Relaxed structures: KBe2BO3F2

The crystal structure of KBe2BO3F2 was changed from R32 to C2 or R-3c. The composition was held, and the atoms and the lattice relaxed within each structure's symmetry.

KBe2BO3F2 (R32), started as R32, relaxed in PBEsol (Quantum ESPRESSO):
{"group": "R32", "cell": {"a": 4.424, "c": 18.728}, "sites": [["B", "3b", 0, 0, 0.5], ["Be", "6c", 0, 0, 0.1974], ["F", "6c", 0, 0, 0.2789], ["K", "3a", 0, 0, 0], ["O", "9e", 0, 0.6899, 0.5]]}

KBe2BO3F2 (R32), started as R32, relaxed in PBE+D3 (VASP):
{"group": "R32", "cell": {"a": 4.455, "c": 18.928}, "sites": [["B", "3b", 0, 0, 0.5], ["Be", "6c", 0, 0, 0.197], ["F", "6c", 0, 0, 0.2782], ["K", "3a", 0, 0, 0], ["O", "9e", 0, 0.6906, 0.5]]}

KBe2BO3F2 (R-3c), relaxed in PBEsol (Quantum ESPRESSO):
{"group": "R-3c", "cell": {"a": 4.424, "c": 37.443}, "sites": [["B", "6a", 0, 0, 0.25], ["Be", "12c", 0, 0, 0.0987], ["F", "12c", 0, 0, 0.1395], ["K", "6b", 0, 0, 0], ["O", "18e", 0, 0.3101, 0.25]]}

KBe2BO3F2 (R-3c), relaxed in PBE+D3 (VASP):
{"group": "R-3c", "cell": {"a": 4.455, "c": 37.843}, "sites": [["B", "6a", 0, 0, 0.25], ["Be", "12c", 0, 0, 0.0985], ["F", "12c", 0, 0, 0.1391], ["K", "6b", 0, 0, 0], ["O", "18e", 0, 0.3094, 0.75]]}
